Relaxed structures: TaCo2Ni

One point defect at a time was put into TaCo2Ni: Co vacancy; Ni vacancy; Co-on-Ni antisite. The perfect cell has 32 atoms. Its lattice was held, and the atoms relaxed.

TaCo2Ni (P4/mmm), spin-polarized, relaxed in r2SCAN:
{"group": "P4/mmm", "cell": {"a": 3.658, "c": 3.539}, "sites": [["Co", "2e", 0, 0.5, 0.5], ["Ni", "1c", 0.5, 0.5, 0], ["Ta", "1a", 0, 0, 0]]}

A neutral Co vacancy in TaCo2Ni (P4/mmm), 32-atom cell, spin-polarized, relaxed in r2SCAN:
{"group": "Immm", "cell": {"a": 7.315, "b": 7.315, "c": 14.156}, "sites": [["Co", "2a", 0, 0, 0], ["Co", "2c", 0, 0, 0.5], ["Co", "2d", 0, 0.5, 0], ["Co", "4i", 0, 0, 0.2461], ["Co", "4j", 0, 0.5, 0.2525], ["Co", "8k", 0.25, 0.25, 0.25], ["Co", "8n", 0.2491, 0.2539, 0], ["Ni", "8l", 0, 0.2468, 0.3741], ["Ni", "8l", 0, 0.2491, 0.1251], ["Ta", "8m", 0.2427, 0.5, 0.3791], ["Ta", "8m", 0.2489, 0.5, 0.1267]]}

A neutral Co vacancy in TaCo2Ni (P4/mmm), 32-atom cell, spin-polarized, relaxed in PBEsol:
{"group": "Immm", "cell": {"a": 7.288, "b": 7.288, "c": 14.069}, "sites": [["Co", "2a", 0, 0, 0], ["Co", "2c", 0, 0, 0.5], ["Co", "2d", 0, 0.5, 0], ["Co", "4i", 0, 0, 0.2461], ["Co", "4j", 0, 0.5, 0.2526], ["Co", "8k", 0.25, 0.25, 0.25], ["Co", "8n", 0.2493, 0.2535, 0], ["Ni", "8l", 0, 0.2471, 0.3745], ["Ni", "8l", 0, 0.249, 0.1252], ["Ta", "8m", 0.2435, 0.5, 0.3789], ["Ta", "8m", 0.2491, 0.5, 0.1265]]}

A neutral Ni vacancy in TaCo2Ni (P4/mmm), 32-atom cell, spin-polarized, relaxed in r2SCAN:
{"group": "I4/mmm", "cell": {"a": 7.315, "c": 14.156}, "sites": [["Co", "16n", 0, 0.2494, 0.124], ["Co", "16n", 0, 0.2506, 0.3742], ["Ni", "2a", 0, 0, 0], ["Ni", "4c", 0, 0.5, 0], ["Ni", "4d", 0, 0.5, 0.25], ["Ni", "4e", 0, 0, 0.2506], ["Ta", "8f", 0.25, 0.25, 0.25], ["Ta", "8h", 0.2426, 0.2426, 0.5]]}

A neutral Ni vacancy in TaCo2Ni (P4/mmm), 32-atom cell, spin-polarized, relaxed in PBEsol:
{"group": "I4/mmm", "cell": {"a": 7.288, "c": 14.069}, "sites": [["Co", "16n", 0, 0.2496, 0.1238], ["Co", "16n", 0, 0.25, 0.3742], ["Ni", "2a", 0, 0, 0], ["Ni", "4c", 0, 0.5, 0], ["Ni", "4d", 0, 0.5, 0.25], ["Ni", "4e", 0, 0, 0.2505], ["Ta", "8f", 0.25, 0.25, 0.25], ["Ta", "8h", 0.2425, 0.2425, 0.5]]}

A neutral Co-on-Ni antisite in TaCo2Ni (P4/mmm), 32-atom cell, spin-polarized, relaxed in r2SCAN:
{"group": "I4/mmm", "cell": {"a": 7.315, "c": 14.156}, "sites": [["Co", "2b", 0, 0, 0.5], ["Co", "16n", 0, 0.2501, 0.1249], ["Co", "16n", 0, 0.2505, 0.3744], ["Ni", "2a", 0, 0, 0], ["Ni", "4c", 0, 0.5, 0], ["Ni", "4d", 0, 0.5, 0.25], ["Ni", "4e", 0, 0, 0.2496], ["Ta", "8f", 0.25, 0.25, 0.25], ["Ta", "8h", 0.2474, 0.2474, 0.5]]}

A neutral Co-on-Ni antisite in TaCo2Ni (P4/mmm), 32-atom cell, spin-polarized, relaxed in PBEsol:
{"group": "I4/mmm", "cell": {"a": 7.288, "c": 14.069}, "sites": [["Co", "2b", 0, 0, 0.5], ["Co", "16n", 0, 0.2501, 0.3746], ["Co", "16n", 0, 0.2502, 0.1249], ["Ni", "2a", 0, 0, 0], ["Ni", "4c", 0, 0.5, 0], ["Ni", "4d", 0, 0.5, 0.25], ["Ni", "4e", 0, 0, 0.2494], ["Ta", "8f", 0.25, 0.25, 0.25], ["Ta", "8h", 0.2479, 0.2479, 0.5]]}
